Relaxed structures: ZrN

Films of ZrN with (110) faces were cut to different thicknesses. Each has the bulk's composition, and bare surfaces. The in-plane lattice was held at the bulk's, and all atoms relaxed.

The (110) surface of ZrN (Fm-3m), 6.4 Å film, relaxed in PBEsol (VASP):
8
Lattice="4.5544 0 0 0 3.2205 0 0 0 17.8307" pbc="T T F"
Zr 0 1.61 6.632
N 2.277 1.61 6.582
N 0 0 8.051
Zr 2.277 0 8.063
Zr 0 1.61 9.768
N 2.277 1.61 9.78
N 0 0 11.249
Zr 2.277 0 11.199

The (110) surface of ZrN (Fm-3m), 8.1 Å film, relaxed in PBEsol (VASP):
10
Lattice="4.5544 0 0 0 3.2205 0 0 0 19.4409" pbc="T T F"
N 2.277 1.61 6.586
Zr 0 1.61 6.652
Zr 2.277 0 8.02
N 0 0 8.071
Zr 0 1.61 9.72
N 2.277 1.61 9.72
N 0 0 11.369
Zr 2.277 0 11.421
Zr 0 1.61 12.789
N 2.277 1.61 12.855

The (110) surface of ZrN (Fm-3m), 9.7 Å film, relaxed in PBEsol (VASP):
12
Lattice="4.5544 0 0 0 3.2205 0 0 0 21.0511" pbc="T T F"
Zr 0 1.61 6.644
N 2.277 1.61 6.578
Zr 2.277 0 8.032
N 0 0 8.082
Zr 0 1.61 9.69
N 2.277 1.61 9.732
N 0 0 11.319
Zr 2.277 0 11.361
Zr 0 1.61 13.019
N 2.277 1.61 12.969
Zr 2.277 0 14.407
N 0 0 14.473

The (110) surface of ZrN (Fm-3m), 11.3 Å film, relaxed in PBEsol (VASP):
14
Lattice="4.5544 0 0 0 3.2205 0 0 0 22.6614" pbc="T T F"
Zr 0 1.61 6.642
N 2.277 1.61 6.589
Zr 2.277 0 8.048
N 0 0 8.068
Zr 0 1.61 9.699
N 2.277 1.61 9.75
N 0 0 11.331
Zr 2.277 0 11.331
N 2.277 1.61 12.912
Zr 0 1.61 12.962
N 0 0 14.594
Zr 2.277 0 14.614
Zr 0 1.61 16.019
N 2.277 1.61 16.073
